Relaxed structures: YAl2Si2

In YAl2Si2, every Al atom was replaced by Ti, Zn or Cd. Each began in the structure of YAl2Si2, and the atoms and the lattice relaxed within its symmetry.

YCd2Si2 (P-3m1), held on the lattice of YAl2Si2, relaxed in PBEsol:
{"group": "P-3m1", "cell": {"a": 4.176, "c": 6.494}, "sites": [["Cd", "2d", "1/3", "2/3", 0.6448], ["Si", "2d", "1/3", "2/3", 0.2282], ["Y", "1a", 0, 0, 0]]}
